Relaxed structures: Mg3ZnO4

One point defect at a time was put into Mg3ZnO4: Mg vacancy (site 1 of 2); Mg vacancy (site 2 of 2); Zn vacancy. The perfect cell has 32 atoms. Its lattice was held, and the atoms relaxed.

A neutral Mg vacancy (site 2 of 2) in Mg3ZnO4 (C2/m), 32-atom cell, spin-polarized, relaxed in PBEsol (Quantum ESPRESSO):
{"group": "P-1", "cell": {"a": 6.679, "b": 6.684, "c": 7.906, "alpha": 114.95, "beta": 90.02, "gamma": 107.39}, "sites": [["Mg", "1b", 0, 0, 0.5], ["Mg", "2i", 0.0767, 0.8774, 0.8117], ["Mg", "2i", 0.1874, 0.6172, 0.4315], ["Mg", "2i", 0.2568, 0.5072, 0.7544], ["Mg", "2i", 0.3109, 0.3613, 0.0586], ["Mg", "2i", 0.4435, 0.1216, 0.6955], ["O", "2i", 0.0264, 0.4349, 0.1579], ["O", "2i", 0.0922, 0.3112, 0.4703], ["O", "2i", 0.1607, 0.1848, 0.7787], ["O", "2i", 0.1976, 0.0662, 0.0999], ["O", "2i", 0.2816, 0.9367, 0.4059], ["O", "2i", 0.3373, 0.7998, 0.6992], ["O", "2i", 0.3991, 0.666, 0.034], ["O", "2i", 0.4675, 0.5595, 0.3396], ["Zn", "2i", 0.1329, 0.7555, 0.1194], ["Zn", "2i", 0.3771, 0.2439, 0.3665]]}

A neutral Zn vacancy in Mg3ZnO4 (C2/m), 32-atom cell, spin-polarized, relaxed in PBEsol (Quantum ESPRESSO):
{"group": "P-1", "cell": {"a": 6.679, "b": 6.684, "c": 7.906, "alpha": 114.95, "beta": 90.02, "gamma": 107.39}, "sites": [["Mg", "2i", 0.0784, 0.8773, 0.3198], ["Mg", "2i", 0.1304, 0.7551, 0.6223], ["Mg", "2i", 0.1823, 0.6228, 0.9308], ["Mg", "2i", 0.3193, 0.3611, 0.5615], ["Mg", "2i", 0.3767, 0.2448, 0.8689], ["Mg", "2i", 0.438, 0.1244, 0.1914], ["O", "2i", 0.0271, 0.4372, 0.6562], ["O", "2i", 0.0963, 0.3145, 0.9734], ["O", "2i", 0.1592, 0.1845, 0.2808], ["O", "2i", 0.2013, 0.0679, 0.6027], ["O", "2i", 0.2839, 0.9368, 0.9034], ["O", "2i", 0.3339, 0.8004, 0.1985], ["O", "2i", 0.3964, 0.6664, 0.534], ["O", "2i", 0.468, 0.5606, 0.8427], ["Zn", "1a", 0, 0, 0], ["Zn", "2i", 0.2599, 0.515, 0.258]]}
